Relaxed structures: Ca2GaAl

In Ca2GaAl, every Ga atom was replaced by Si, Zn or Ge. Each began in the structure of Ca2GaAl, and the atoms and the lattice relaxed within its symmetry.

Ca2GaAl (Cmcm), relaxed in LDA (VASP):
{"group": "Cmcm", "cell": {"a": 9.04, "b": 7.503, "c": 5.426}, "sites": [["Al", "4a", 0, 0, 0], ["Ca", "8g", 0.1799, 0.3499, 0.25], ["Ga", "4c", 0, 0.3042, 0.75]]}

Ca2GaAl (Cmcm), relaxed in MS-B86bl (VASP):
{"group": "Cmcm", "cell": {"a": 9.399, "b": 7.724, "c": 5.678}, "sites": [["Al", "4a", 0, 0, 0], ["Ca", "8g", 0.1821, 0.3494, 0.25], ["Ga", "4c", 0, 0.3047, 0.75]]}

Ca2GaAl (Cmcm), relaxed in r2SCAN+D3(BJ)-ATM (our DFT code):
{"group": "Cmcm", "cell": {"a": 9.202, "b": 7.632, "c": 5.505}, "sites": [["Al", "4a", 0, 0, 0], ["Ca", "8g", 0.1803, 0.3505, 0.25], ["Ga", "4c", 0, 0.3012, 0.75]]}

Ca2GaAl (Cmcm), relaxed in HSE12s (our DFT code):
{"group": "Cmcm", "cell": {"a": 9.372, "b": 7.723, "c": 5.587}, "sites": [["Al", "4a", 0, 0, 0], ["Ca", "8g", 0.1818, 0.3502, 0.25], ["Ga", "4c", 0, 0.3015, 0.75]]}

Ca2GaAl (Cmcm), relaxed in HSE06 (our DFT code):
{"group": "Cmcm", "cell": {"a": 9.349, "b": 7.715, "c": 5.567}, "sites": [["Al", "4a", 0, 0, 0], ["Ca", "8g", 0.1816, 0.3502, 0.25], ["Ga", "4c", 0, 0.3019, 0.75]]}

Ca2SiAl (Cmcm), relaxed in PBEsol (our DFT code):
{"group": "Cmcm", "cell": {"a": 8.919, "b": 7.535, "c": 5.392}, "sites": [["Al", "4a", 0, 0, 0], ["Ca", "8g", 0.1798, 0.3501, 0.25], ["Si", "4c", 0, 0.3076, 0.75]]}

Ca2SiAl (Cmcm), relaxed in r2SCAN+D3(BJ)-ATM (our DFT code):
{"group": "Cmcm", "cell": {"a": 8.951, "b": 7.589, "c": 5.388}, "sites": [["Al", "4a", 0, 0, 0], ["Ca", "8g", 0.1798, 0.3506, 0.25], ["Si", "4c", 0, 0.3056, 0.75]]}

Ca2SiAl (Cmcm), relaxed in HSE12s (our DFT code):
{"group": "Cmcm", "cell": {"a": 9.031, "b": 7.674, "c": 5.436}, "sites": [["Al", "4a", 0, 0, 0], ["Ca", "8g", 0.1808, 0.3508, 0.25], ["Si", "4c", 0, 0.3064, 0.75]]}

Ca2SiAl (Cmcm), relaxed in HSE06 (our DFT code):
{"group": "Cmcm", "cell": {"a": 9.019, "b": 7.67, "c": 5.427}, "sites": [["Al", "4a", 0, 0, 0], ["Ca", "8g", 0.1807, 0.3506, 0.25], ["Si", "4c", 0, 0.307, 0.75]]}

Ca2SiAl (Cmcm), relaxed in LDA (CP2K):
{"group": "Cmcm", "cell": {"a": 8.839, "b": 7.488, "c": 5.338}, "sites": [["Al", "4a", 0, 0, 0], ["Ca", "8g", 0.1795, 0.35, 0.25], ["Si", "4c", 0, 0.3067, 0.75]]}

Ca2ZnAl (Cmcm), relaxed in PBEsol (our DFT code):
{"group": "Cmcm", "cell": {"a": 9.111, "b": 7.524, "c": 5.64}, "sites": [["Al", "4a", 0, 0, 0], ["Ca", "8g", 0.1803, 0.3523, 0.25], ["Zn", "4c", 0, 0.2921, 0.75]]}

Ca2ZnAl (Cmcm), relaxed in r2SCAN+D3(BJ)-ATM (our DFT code):
{"group": "Cmcm", "cell": {"a": 9.139, "b": 7.576, "c": 5.638}, "sites": [["Al", "4a", 0, 0, 0], ["Ca", "8g", 0.1795, 0.3529, 0.25], ["Zn", "4c", 0, 0.2888, 0.75]]}

Ca2ZnAl (Cmcm), relaxed in HSE12s (our DFT code):
{"group": "Cmcm", "cell": {"a": 9.393, "b": 7.735, "c": 5.717}, "sites": [["Al", "4a", 0, 0, 0], ["Ca", "8g", 0.1806, 0.352, 0.25], ["Zn", "4c", 0, 0.2909, 0.75]]}

Ca2ZnAl (Cmcm), relaxed in HSE06 (our DFT code):
{"group": "Cmcm", "cell": {"a": 9.359, "b": 7.711, "c": 5.692}, "sites": [["Al", "4a", 0, 0, 0], ["Ca", "8g", 0.1802, 0.3522, 0.25], ["Zn", "4c", 0, 0.2902, 0.75]]}

Ca2ZnAl (Cmcm), relaxed in LDA (CP2K):
{"group": "Cmcm", "cell": {"a": 8.972, "b": 7.444, "c": 5.548}, "sites": [["Al", "4a", 0, 0, 0], ["Ca", "8g", 0.1799, 0.3527, 0.25], ["Zn", "4c", 0, 0.291, 0.75]]}

Ca2GeAl (Cmcm), relaxed in PBEsol (our DFT code):
{"group": "Cmcm", "cell": {"a": 8.959, "b": 7.627, "c": 5.421}, "sites": [["Al", "4a", 0, 0, 0], ["Ca", "8g", 0.1818, 0.3492, 0.25], ["Ge", "4c", 0, 0.3135, 0.75]]}

Ca2GeAl (Cmcm), relaxed in LDA (VASP):
{"group": "Cmcm", "cell": {"a": 8.837, "b": 7.546, "c": 5.347}, "sites": [["Al", "4a", 0, 0, 0], ["Ca", "8g", 0.181, 0.3489, 0.25], ["Ge", "4c", 0, 0.3138, 0.75]]}

Ca2GeAl (Cmcm), relaxed in MS-B86bl (VASP):
{"group": "Cmcm", "cell": {"a": 9.172, "b": 7.821, "c": 5.516}, "sites": [["Al", "4a", 0, 0, 0], ["Ca", "8g", 0.1836, 0.3501, 0.25], ["Ge", "4c", 0, 0.3126, 0.75]]}

Ca2GeAl (Cmcm), relaxed in r2SCAN+D3(BJ)-ATM (our DFT code):
{"group": "Cmcm", "cell": {"a": 8.979, "b": 7.681, "c": 5.409}, "sites": [["Al", "4a", 0, 0, 0], ["Ca", "8g", 0.1817, 0.3499, 0.25], ["Ge", "4c", 0, 0.3116, 0.75]]}

Ca2GeAl (Cmcm), relaxed in HSE12s (our DFT code):
{"group": "Cmcm", "cell": {"a": 9.077, "b": 7.779, "c": 5.476}, "sites": [["Al", "4a", 0, 0, 0], ["Ca", "8g", 0.1827, 0.3502, 0.25], ["Ge", "4c", 0, 0.3118, 0.75]]}

Ca2GeAl (Cmcm), relaxed in HSE06 (our DFT code):
{"group": "Cmcm", "cell": {"a": 9.065, "b": 7.772, "c": 5.465}, "sites": [["Al", "4a", 0, 0, 0], ["Ca", "8g", 0.1827, 0.35, 0.25], ["Ge", "4c", 0, 0.3125, 0.75]]}

Ca2SiAl (Cmcm), held on the lattice of Ca2GaAl, relaxed in r2SCAN (our DFT code):
{"group": "Cmcm", "cell": {"a": 9.255, "b": 7.666, "c": 5.541}, "sites": [["Al", "4a", 0, 0, 0], ["Ca", "8g", 0.1801, 0.3504, 0.25], ["Si", "4c", 0, 0.305, 0.75]]}

Ca2SiAl (Cmcm), held on the lattice of Ca2GaAl, relaxed in PBEsol (our DFT code):
{"group": "Cmcm", "cell": {"a": 9.17, "b": 7.586, "c": 5.516}, "sites": [["Al", "4a", 0, 0, 0], ["Ca", "8g", 0.18, 0.3499, 0.25], ["Si", "4c", 0, 0.3068, 0.75]]}

Ca2SiAl (Cmcm), held on the lattice of Ca2GaAl, relaxed in r2SCAN+D3(BJ)-ATM (our DFT code):
{"group": "Cmcm", "cell": {"a": 9.202, "b": 7.632, "c": 5.505}, "sites": [["Al", "4a", 0, 0, 0], ["Ca", "8g", 0.18, 0.3503, 0.25], ["Si", "4c", 0, 0.3053, 0.75]]}

Ca2SiAl (Cmcm), held on the lattice of Ca2GaAl, relaxed in HSE12s (our DFT code):
{"group": "Cmcm", "cell": {"a": 9.372, "b": 7.722, "c": 5.588}, "sites": [["Al", "4a", 0, 0, 0], ["Ca", "8g", 0.1807, 0.3505, 0.25], ["Si", "4c", 0, 0.3058, 0.75]]}

Ca2SiAl (Cmcm), held on the lattice of Ca2GaAl, relaxed in HSE06 (our DFT code):
{"group": "Cmcm", "cell": {"a": 9.348, "b": 7.713, "c": 5.568}, "sites": [["Al", "4a", 0, 0, 0], ["Ca", "8g", 0.1807, 0.3503, 0.25], ["Si", "4c", 0, 0.3067, 0.75]]}

Ca2SiAl (Cmcm), held on the lattice of Ca2GaAl, relaxed in LDA (CP2K):
{"group": "Cmcm", "cell": {"a": 9.046, "b": 7.509, "c": 5.44}, "sites": [["Al", "4a", 0, 0, 0], ["Ca", "8g", 0.1796, 0.3497, 0.25], ["Si", "4c", 0, 0.3063, 0.75]]}
